Relaxed structures: In5GaPAs5

Biaxial strain was applied to In5GaPAs5 in the (0001) plane. Positive strain is tensile. Indices refer to the conventional cell of the ordered crystal (P3m1). The atoms and the rest of the lattice relaxed, so that the only stress is the imposed one.

In5GaPAs5 (P3m1), -1.5% biaxial strain in the (0001) plane, relaxed in PBEsol (VASP):
{"group": "P3m1", "cell": {"a": 4.169, "c": 20.956}, "sites": [["As", "1a", 0, 0, 0.8276], ["As", "1b", "1/3", "2/3", 0.504], ["As", "1b", "1/3", "2/3", 0.9989], ["As", "1c", "2/3", "1/3", 0.1702], ["As", "1c", "2/3", "1/3", 0.6566], ["Ga", "1c", "2/3", "1/3", 0.5395], ["In", "1a", 0, 0, 0.2164], ["In", "1a", 0, 0, 0.7023], ["In", "1b", "1/3", "2/3", 0.378], ["In", "1b", "1/3", "2/3", 0.8737], ["In", "1c", "2/3", "1/3", 0.0451], ["P", "1a", 0, 0, 0.3376]]}

In5GaPAs5 (P3m1), -0.75% biaxial strain in the (0001) plane, relaxed in PBEsol (VASP):
{"group": "P3m1", "cell": {"a": 4.201, "c": 20.863}, "sites": [["As", "1a", 0, 0, 0.828], ["As", "1b", "1/3", "2/3", 0.5043], ["As", "1b", "1/3", "2/3", 0.9993], ["As", "1c", "2/3", "1/3", 0.1705], ["As", "1c", "2/3", "1/3", 0.657], ["Ga", "1c", "2/3", "1/3", 0.5394], ["In", "1a", 0, 0, 0.216], ["In", "1a", 0, 0, 0.702], ["In", "1b", "1/3", "2/3", 0.3776], ["In", "1b", "1/3", "2/3", 0.8734], ["In", "1c", "2/3", "1/3", 0.0447], ["P", "1a", 0, 0, 0.3378]]}

In5GaPAs5 (P3m1), +0.75% biaxial strain in the (0001) plane, relaxed in PBEsol (VASP):
{"group": "P3m1", "cell": {"a": 4.265, "c": 20.678}, "sites": [["As", "1a", 0, 0, 0.8288], ["As", "1b", "1/3", "2/3", 0.5048], ["As", "1b", "1/3", "2/3", 0], ["As", "1c", "2/3", "1/3", 0.1711], ["As", "1c", "2/3", "1/3", 0.6579], ["Ga", "1c", "2/3", "1/3", 0.5391], ["In", "1a", 0, 0, 0.2151], ["In", "1a", 0, 0, 0.7015], ["In", "1b", "1/3", "2/3", 0.3769], ["In", "1b", "1/3", "2/3", 0.8727], ["In", "1c", "2/3", "1/3", 0.044], ["P", "1a", 0, 0, 0.3383]]}

In5GaPAs5 (P3m1), +1.5% biaxial strain in the (0001) plane, relaxed in PBEsol (VASP):
{"group": "P3m1", "cell": {"a": 4.296, "c": 20.562}, "sites": [["As", "1a", 0, 0, 0.8294], ["As", "1b", "1/3", "2/3", 0.0004], ["As", "1b", "1/3", "2/3", 0.5051], ["As", "1c", "2/3", "1/3", 0.1714], ["As", "1c", "2/3", "1/3", 0.6585], ["Ga", "1c", "2/3", "1/3", 0.5389], ["In", "1a", 0, 0, 0.2144], ["In", "1a", 0, 0, 0.7013], ["In", "1b", "1/3", "2/3", 0.3764], ["In", "1b", "1/3", "2/3", 0.8723], ["In", "1c", "2/3", "1/3", 0.0434], ["P", "1a", 0, 0, 0.3385]]}

In5GaPAs5 (P3m1), +1.5% biaxial strain in the (0001) plane, other dimensions held, relaxed in PBEsol (VASP):
{"group": "P3m1", "cell": {"a": 4.296, "c": 20.77}, "sites": [["As", "1a", 0, 0, 0.829], ["As", "1b", "1/3", "2/3", 0.0001], ["As", "1b", "1/3", "2/3", 0.5047], ["As", "1c", "2/3", "1/3", 0.1711], ["As", "1c", "2/3", "1/3", 0.6581], ["Ga", "1c", "2/3", "1/3", 0.5392], ["In", "1a", 0, 0, 0.2149], ["In", "1a", 0, 0, 0.7015], ["In", "1b", "1/3", "2/3", 0.3767], ["In", "1b", "1/3", "2/3", 0.8727], ["In", "1c", "2/3", "1/3", 0.0439], ["P", "1a", 0, 0, 0.3382]]}
